VNbC2 (Fd-3m)

This crystal was derived from VNbC2 (R-3m) by rearranging the V and Nb atoms into a pattern of space group Fd-3m.

How was it computed?
VASP relaxed the cell in PBE, with PBE PAW potentials (C, V_sv, Nb_sv), a 520 eV cutoff, Gaussian smearing of 0.1 eV. A copy was also relaxed with the machine-learned potential PET-OMat-S.

Computing times, on virtual CPUs of a shared server
Method | k-points | One run
PBE (VASP) | 6×6×6 | not given
r2SCAN (GPAW) | 6×6×6 | 20 min on 4 CPUs
PET-OMat-S | n/a | under 1 s on 1 CPU
One run is the wall time to compute the 16-atom cell from scratch, at fixed geometry with those k-points, plus any analysis of its bands, orbitals and charges, which differs between methods.

The density of states is a broadened average over interpolated bands, and can be 20% or more from the value at the Fermi level itself. The formation energy's elemental references include diamond-cubic C.

Where are the atoms?
Cubic, Fd-3m (No. 227, origin choice 1), with a = 8.664 Å
C 32e (0.120, 0.120, 0.380)
V 16d (0.125, 0.125, 0.625)
Nb 16c (0.125, 0.125, 0.125)

What does the calculation predict?
Property | PBE | PET-OMat-S
Formation energy (eV/atom) | −0.515 | −0.449
Volume per atom (Å³) | 10.16 | 10.25
Bulk modulus (GPa) | n/a | 278
Density of states within 0.4 eV of E_F (states/eV per atom) | 0.47 | n/a

It has no band gap in PBE, and the states at the Fermi level are mainly V d and Nb d.

What is known of its stability?
At 0 K, PET-OMat-S finds no imaginary vibration at the zone centre.